Tetragonal LiSbHf2O6 from first principles

LiSbHf2O6 was derived from NaBiHf2O6 (I-42m; itself made from SrTiO3 by substitution) by replacing Bi by Sb, then replacing Na by Li.

How was it computed?
Structure relaxed by PBEsol in the program VASP. Relaxed separately: the machine-learned potential MACE-MPA-0.

Computing times, on virtual CPUs of a shared server
Method | k-points | One run
PBEsol (VASP) | 6×6×6 | 94 s on 1 CPU
MACE-MPA-0 | n/a | under 1 s on 1 CPU
One run is the wall time to compute the 10-atom cell from scratch, at fixed geometry with those k-points, plus any analysis of its bands, orbitals and charges, which differs between methods.

A machine-learned potential finds that this structure, once disturbed, distorts and gains at least 127 meV per atom. Spin-orbit coupling is left out of the properties listed below, though the crystal holds Sb.

What does the calculation predict?
Property | PBEsol | MACE-MPA-0
Band gap (eV) | 1.79 | n/a
Formation energy (eV/atom) | −2.649 | −2.696
Volume per atom (Å³) | 12.61 | 13.11
Harmonic-mean electron mass (m_e) | 0.473 | n/a
Harmonic-mean hole mass (m_e) | 1.39 | n/a

In PBEsol the gap is direct; the valence edge is mainly O p and Sb s; the conduction edge is mainly Sb p.

What is known of its stability?
At 0 K, MACE-MPA-0 finds it unstable, with imaginary vibration at the zone centre (down to 237i cm⁻¹).

Where are the atoms?
data_LiSbHf2O6
_symmetry_space_group_name_H-M 'I-42m'
_symmetry_Int_Tables_number 121
_cell_length_a 5.561
_cell_length_b 5.561
_cell_length_c 8.154
_cell_angle_alpha 90
_cell_angle_beta 90
_cell_angle_gamma 90
loop_
_atom_site_label
_atom_site_fract_x
_atom_site_fract_y
_atom_site_fract_z
O1 0.3284 0.3284 0.2311
O2 0 0.5 0
Li1 0 0 0
Hf1 0 0.5 0.25
Sb1 0 0 0.5

Li has 8 O at 2.57 to 2.78 Å; Hf has 6 O at 2.04 to 2.07 Å; Sb has 8 O at 2.32 to 2.78 Å.